Trigonal Cs3Rb3Bi2 from first principles

The starting structure is a calculated one from the Open Quantum Materials Database.

HSE06: hybrid DFT (VASP), gave the structure
r2SCAN: meta-GGA DFT (VASP), relaxed for itself
PET-OMAD-S: machine-learned potential, relaxed for itself

Computing times, on virtual CPUs of a shared Intel Xeon server
Method | k-points | One run
HSE06 (VASP) | 3×3×2 | 15 min on 16 CPUs
r2SCAN (VASP) | 6×6×3 | 4.6 min on 2 CPUs
LAK (VASP) | 6×6×3 | 12 min on 2 CPUs
PET-OMAD-S | n/a | under 1 s on 1 CPU
One run is the wall time to compute the 8-atom cell from scratch, at fixed geometry with those k-points, plus any analysis of its bands, orbitals and charges, which differs between methods. Semilocal runs correct the energies, forces and stresses of HSE06 (VASP) for a coarse k-mesh, and a single run's time leaves them out.

Spin-orbit coupling is left out of the properties listed below, though the crystal holds Bi. The HSE06 k-mesh is coarse, which can put its gap about 0.05 eV off.

{"space_group": "P3m1 (No. 156)", "abc_angstrom": [6.555, 6.555, 11.963], "angles": [90, 90, 120], "sites": [["Rb", "1b", 0.3333, 0.6667, 0.839], ["Rb", "1c", 0.6667, 0.3333, 0.1619], ["Rb", "1c", 0.6667, 0.3333, 0.6767], ["Cs", "1a", 0, 0, 0.0013], ["Cs", "1a", 0, 0, 0.3346], ["Cs", "1b", 0.3333, 0.6667, 0.504], ["Bi", "1a", 0, 0, 0.6716], ["Bi", "1b", 0.3333, 0.6667, 0.165]]}

Method | Band gap (eV) | Formation energy (eV/atom) | Volume per atom (Å³) | Bulk modulus (GPa)
HSE06 | 0.28 | −0.399 | 55.64 | n/a
r2SCAN | 0.19 | −0.496 | 55.18 | n/a
PET-OMAD-S | n/a | −0.368 | 52.52 | 9

At 0 K, PET-OMAD-S finds a vibration that is very soft or unstable.